Magnetic moments of Mo4MnSi3 (I4/mcm)

The starting structure is that of VMo4Si3 (I4/mcm), with V replaced by Mn.

VASP relaxed the atoms and the lattice in PBE, with PBE PAW potentials (Si, Mn_pv, Mo_pv), a 520 eV cutoff, Gaussian smearing of 0.1 eV and 6×6×6 k-points along the computed cell's own vectors. The spins are collinear and spin–orbit coupling is left out, so no moment has an orbital part. An atom's moment is the part within a sphere round it, so the atoms' moments needn't add up to the cell's. In a test, such moments on V to Ni lay typically 0.2 to 0.4 μB from measured ordered moments. In a test, a search of spin orders like the one below ended with antiparallel spins for three in four known antiferromagnets, and with parallel ones for seven in eight ferromagnets.

Computing times, on virtual CPUs of a shared Intel Xeon server
Method | k-points | Work | Runs | Total CPU time
PBE (VASP) | 6×6×6 | 1 cell of 16 atoms, relaxed | 3 | 72 min
A total includes any relaxation, mostly from another method's geometry, and further runs for band edges, spin states, other properties or references, whose cells and meshes can differ.

The PBE formation energy is against the pure elements, each relaxed by the same method, and has no fitted corrections. In a test on known compounds, such values lay typically 0.05 eV per atom from measured enthalpies, and over 0.18 in one case of ten. It doesn't show whether the crystal is stable against other compounds.

The crystal is tetragonal (I4/mcm). Its 16-atom cell in extended XYZ format, in Å:
16
Lattice="-4.7869 4.7869 2.4208 4.7869 -4.7869 2.4208 4.7869 4.7869 -2.4208" pbc="T T T"
Si 0 0 3.631
Si 0 0 1.21
Si 1.503 6.29 0
Si 3.284 -1.503 2.421
Si 1.503 3.284 2.421
Si 3.284 1.503 0
Mn 0 4.787 1.21
Mn 4.787 0 1.21
Mo 2.154 0.779 2.421
Mo 2.633 4.007 0
Mo 5.566 2.633 0
Mo -2.633 4.007 2.421
Mo -0.779 2.154 2.421
Mo 7.42 0.779 0
Mo 0.779 2.154 0
Mo 4.007 2.633 2.421

Spin moments in μB, in the same order of atoms:
PBE: −0.01 −0.01 −0.02 −0.02 −0.02 −0.02 2.01 2.01 0.04 0.04 0.04 0.04 0.04 0.04 0.04 0.04

Net spin moment of the 16-atom cell: PBE gives 4.25 μB
Formation energy: PBE gives −0.409 eV/atom
Volume: PBE gives 13.87 Å³ per atom

In PBE the state given has parallel spins, and no gap or one of under 0.1 eV. Its spins started with sizes of 4 μB on Mn. The crystal was first relaxed from a start with parallel spins, and one other pattern of signs was then tried at that geometry. The first state is the one given. The other had antiparallel spins that cancel, and lay 120 meV per atom of Mn above it. An order that wasn't tried may lie lower. The relaxation kept the symmetry of the atoms and their starting spins. Any distortions of under 0.02 Å were then averaged out.